Relaxed structures: NbRu3Al2

In NbRu3Al2, every Nb atom was replaced by Ti or Cu. Each began in the structure of NbRu3Al2, and the atoms and the lattice relaxed within its symmetry.

NbRu3Al2 (P-3m1), relaxed in PBEsol (our DFT code):
{"group": "P-3m1", "cell": {"a": 4.303, "c": 5.229}, "sites": [["Al", "2d", "1/3", "2/3", 0.6668], ["Nb", "1a", 0, 0, 0], ["Ru", "1b", 0, 0, 0.5], ["Ru", "2d", "1/3", "2/3", 0.1723]]}

NbRu3Al2 (P-3m1), relaxed in PW91 (VASP):
{"group": "P-3m1", "cell": {"a": 4.354, "c": 5.297}, "sites": [["Al", "2d", "1/3", "2/3", 0.6667], ["Nb", "1a", 0, 0, 0], ["Ru", "1b", 0, 0, 0.5], ["Ru", "2d", "1/3", "2/3", 0.1731]]}

NbRu3Al2 (P-3m1), relaxed in r2SCAN (our DFT code):
{"group": "P-3m1", "cell": {"a": 4.319, "c": 5.252}, "sites": [["Al", "2d", "1/3", "2/3", 0.6654], ["Nb", "1a", 0, 0, 0], ["Ru", "1b", 0, 0, 0.5], ["Ru", "2d", "1/3", "2/3", 0.1719]]}

NbRu3Al2 (P-3m1), relaxed in optB88-vdW (SIESTA):
{"group": "P-3m1", "cell": {"a": 4.362, "c": 5.309}, "sites": [["Al", "2d", "1/3", "2/3", 0.6649], ["Nb", "1a", 0, 0, 0], ["Ru", "1b", 0, 0, 0.5], ["Ru", "2d", "1/3", "2/3", 0.171]]}

TiRu3Al2 (P-3m1), relaxed in PW91 (VASP):
{"group": "P-3m1", "cell": {"a": 4.305, "c": 5.213}, "sites": [["Al", "2d", "1/3", "2/3", 0.674], ["Ru", "1b", 0, 0, 0.5], ["Ru", "2d", "1/3", "2/3", 0.1748], ["Ti", "1a", 0, 0, 0]]}

TiRu3Al2 (P-3m1), relaxed in optB88-vdW (SIESTA):
{"group": "P-3m1", "cell": {"a": 4.318, "c": 5.232}, "sites": [["Al", "2d", "1/3", "2/3", 0.6726], ["Ru", "1b", 0, 0, 0.5], ["Ru", "2d", "1/3", "2/3", 0.1732], ["Ti", "1a", 0, 0, 0]]}

CuRu3Al2 (P-3m1), relaxed in PW91 (VASP):
{"group": "P-3m1", "cell": {"a": 4.24, "c": 5.172}, "sites": [["Al", "2d", "1/3", "2/3", 0.6647], ["Cu", "1a", 0, 0, 0], ["Ru", "1b", 0, 0, 0.5], ["Ru", "2d", "1/3", "2/3", 0.1616]]}

CuRu3Al2 (P-3m1), relaxed in optB88-vdW (SIESTA):
{"group": "P-3m1", "cell": {"a": 4.255, "c": 5.191}, "sites": [["Al", "2d", "1/3", "2/3", 0.6647], ["Cu", "1a", 0, 0, 0], ["Ru", "1b", 0, 0, 0.5], ["Ru", "2d", "1/3", "2/3", 0.1608]]}

CuRu3Al2 (P-3m1), held on the lattice of NbRu3Al2, relaxed in PBEsol (our DFT code):
{"group": "P-3m1", "cell": {"a": 4.303, "c": 5.229}, "sites": [["Al", "2d", "1/3", "2/3", 0.6643], ["Cu", "1a", 0, 0, 0], ["Ru", "1b", 0, 0, 0.5], ["Ru", "2d", "1/3", "2/3", 0.1596]]}

CuRu3Al2 (P-3m1), held on the lattice of NbRu3Al2, relaxed in PW91 (VASP):
{"group": "P-3m1", "cell": {"a": 4.354, "c": 5.297}, "sites": [["Al", "2d", "1/3", "2/3", 0.6666], ["Cu", "1a", 0, 0, 0], ["Ru", "1b", 0, 0, 0.5], ["Ru", "2d", "1/3", "2/3", 0.1628]]}

CuRu3Al2 (P-3m1), held on the lattice of NbRu3Al2, relaxed in r2SCAN (our DFT code):
{"group": "P-3m1", "cell": {"a": 4.319, "c": 5.252}, "sites": [["Al", "2d", "1/3", "2/3", 0.6624], ["Cu", "1a", 0, 0, 0], ["Ru", "1b", 0, 0, 0.5], ["Ru", "2d", "1/3", "2/3", 0.1586]]}

CuRu3Al2 (P-3m1), held on the lattice of NbRu3Al2, relaxed in optB88-vdW (SIESTA):
{"group": "P-3m1", "cell": {"a": 4.362, "c": 5.309}, "sites": [["Al", "2d", "1/3", "2/3", 0.667], ["Cu", "1a", 0, 0, 0], ["Ru", "1b", 0, 0, 0.5], ["Ru", "2d", "1/3", "2/3", 0.1621]]}
